Relaxed structures: CoGe2

The outermost plane of Co on both faces of a (100) film of CoGe2 was replaced by Ni, Ir or Pt. The film has 12 atoms in its cell. They relaxed, at the in-plane lattice that an earlier step gave it.

A (100) film of CoGe2, about 7 Å thick, relaxed in PBEsol:
12
Lattice="7.012 0 0 0 3.3333 0 0 0 18.853" pbc="T T F"
Ge 1.005 1.667 6.701
Ge 3.829 0 6.761
Co 6.383 0 7.034
Co 2.824 1.667 8.33
Ge 5.264 1.667 8.252
Ge 0.927 0 8.832
Ge 3.307 0 10.021
Co 1.41 1.667 10.523
Ge 5.982 1.667 10.601
Co 4.864 0 11.819
Ge 0.406 0 12.092
Ge 3.229 1.667 12.152

A (100) film of CoGe2, about 7 Å thick, with Ni for the outermost Co, relaxed in PBEsol:
12
Lattice="7.012 0 0 0 3.3333 0 0 0 18.4516" pbc="T T F"
Ge 1.061 1.667 6.417
Ge 3.731 0 6.534
Ni 6.36 0 6.843
Ge 5.201 1.667 8.051
Co 2.817 1.667 8.162
Ge 0.972 0 8.582
Ge 3.262 0 9.87
Co 1.417 1.667 10.29
Ge 6.045 1.667 10.401
Ni 4.886 0 11.609
Ge 0.503 0 11.918
Ge 3.174 1.667 12.035

A (100) film of CoGe2, about 7 Å thick, with Ir for the outermost Co, relaxed in PBEsol:
12
Lattice="7.012 0 0 0 3.3333 0 0 0 18.4516" pbc="T T F"
Ge 1.183 1.667 6.323
Ge 3.696 0 6.46
Ir 6.348 0 6.719
Ge 5.162 1.667 8.071
Co 2.813 1.667 8.164
Ge 0.988 0 8.56
Ge 3.246 0 9.892
Co 1.421 1.667 10.287
Ge 6.084 1.667 10.38
Ir 4.898 0 11.733
Ge 0.539 0 11.991
Ge 3.051 1.667 12.128

A (100) film of CoGe2, about 7 Å thick, with Pt for the outermost Co, relaxed in PBEsol:
12
Lattice="7.012 0 0 0 3.3333 0 0 0 18.4516" pbc="T T F"
Ge 1.254 1.667 6.191
Ge 3.604 0 6.439
Pt 6.313 0 6.75
Ge 5.092 1.667 8.092
Co 2.801 1.667 8.177
Ge 1.04 0 8.51
Ge 3.194 0 9.942
Co 1.433 1.667 10.275
Ge 6.154 1.667 10.359
Pt 4.933 0 11.702
Ge 0.63 0 12.013
Ge 2.981 1.667 12.261
